Relaxed structures: In3SnBi

Films of In3SnBi were cut with (001), (100) or (110) faces. Each has the bulk's composition, and bare surfaces. Indices refer to the conventional cell of the ordered crystal (C2/m). The in-plane lattice was held at the bulk's, and all atoms relaxed.

The (001) surface of In3SnBi (C2/m), 10.6 Å film, relaxed in PBEsol:
10
Lattice="6.2118 0.1066 0 -1.5749 4.0283 0 0 0 22.6767" pbc="T T F"
In 1.835 0.717 6.582
Bi 5.033 1.968 7.56
In 1.949 3.084 8.683
Sn 0.443 0.173 9.644
In 3.613 1.413 10.766
In 0.574 2.546 11.91
Sn 3.745 3.786 13.033
In 2.239 0.875 13.994
Bi 5.366 2.098 15.117
In 2.353 3.242 16.095

The (100) surface of In3SnBi (C2/m), 11.4 Å film, relaxed in PBEsol:
20
Lattice="4.3252 0 0 0 10.7572 0 0 0 23.719" pbc="T T F"
Bi 2.163 9.871 6.84
Sn 0 4.08 7.376
In 0 1.047 7.748
In 2.163 6.11 7.803
In 0 8.137 8.441
In 2.163 3.023 9.385
In 2.163 9.872 9.916
In 0 5.212 10.268
Bi 0 1.026 10.886
Sn 2.163 7.098 11.183
Sn 2.163 3.146 12.536
Bi 0 9.218 12.833
In 0 5.032 13.451
In 2.163 0.371 13.803
In 2.163 7.22 14.334
In 0 2.106 15.278
In 2.163 4.133 15.916
In 0 9.197 15.971
Sn 0 6.164 16.343
Bi 2.163 0.372 16.879

The (110) surface of In3SnBi (C2/m), 8.3 Å film, relaxed in PBEsol:
20
Lattice="10.7572 0.094 0 -0.2028 6.2088 0 0 0 20.816" pbc="T T F"
Sn 3.29 1.098 7.095
In 0.071 1.935 7.129
In 7.745 3.074 7.461
In 4.503 4.337 7.57
Bi 0.979 5.113 8.091
Bi 8.171 6.077 8.441
In 5.62 1.208 8.922
In 2.343 2.591 9.451
In 9.893 2.976 9.988
Sn 6.646 3.908 10.35
Sn 3.677 5.304 10.466
In 0.633 0.027 10.828
In 8.182 0.412 11.365
In 4.905 1.795 11.894
Bi 2.152 3.135 12.375
Bi 9.344 4.099 12.725
In 5.82 4.875 13.246
In 2.578 6.138 13.355
In 10.454 1.068 13.687
Sn 7.236 1.905 13.721
